Crystal record: Na2Li2ScNbN4 (Pm)

Na2Li2ScNbN4 was built from Li4YNbN4 (P2/m; itself made from Li2ZrN2 by substitution) by replacing Y by Sc, then replacing 50% of the Li by Na in an ordered pattern.

How was it computed?
VASP relaxed the cell in PBEsol, with PBE PAW potentials (Li_sv, N, Na_pv, Sc_sv, Nb_sv), a 520 eV cutoff, Gaussian smearing of 0.1 eV. That geometry also served for the hybrid HSE06 (VASP). A copy was also relaxed with the machine-learned potential PET-OMat-S.

Computing times, on virtual CPUs of a shared server
Method | k-points | One run
PBEsol (VASP) | 6×9×6 | 3.2 min on 2 CPUs
r2SCAN (VASP) | 6×9×6 | 2.2 min on 8 CPUs
HSE06 (VASP) | 3×5×3 | 6.2 min on 8 CPUs
PET-OMat-S | n/a | under 1 s on 1 CPU
One run is the wall time to compute the 10-atom cell from scratch, at fixed geometry with those k-points, plus any analysis of its bands, orbitals and charges, which differs between methods.

A machine-learned potential finds that this structure, once disturbed, distorts and gains at least 6 meV per atom.

What does the calculation predict?
Property | PBEsol | HSE06 | PET-OMat-S
Band gap (eV) | 0.89 | 1.86 | n/a
Formation energy (eV/atom) | −0.863 | n/a | −0.783
Volume per atom (Å³) | 11.73 | n/a | 12.18
Harmonic-mean electron mass (m_e) | 0.420 | n/a | n/a

In PBEsol the gap is nearly direct; the valence edge is mainly N p.

What is known of its stability?
At 0 K, PET-OMat-S finds it unstable, with imaginary vibration at the zone centre (down to 149i cm⁻¹).

Where are the atoms?
data_Na2Li2ScNbN4
_symmetry_space_group_name_H-M 'Pm'
_symmetry_Int_Tables_number 6
_cell_length_a 5.612
_cell_length_b 3.204
_cell_length_c 6.524
_cell_angle_alpha 90
_cell_angle_beta 90.06
_cell_angle_gamma 90
loop_
_atom_site_label
_atom_site_fract_x
_atom_site_fract_y
_atom_site_fract_z
Li1 0.168 0.5 0.696
Na1 0.3382 0 0.3693
Li2 0.665 0 0.6955
Na2 0.8341 0.5 0.3826
N1 0.1512 0.5 0.1454
N2 0.3296 0 0.7901
N3 0.6876 0 0.1517
N4 0.8411 0.5 0.794
Sc1 0.4959 0.5 0.979
Nb1 0.9893 0 0.9965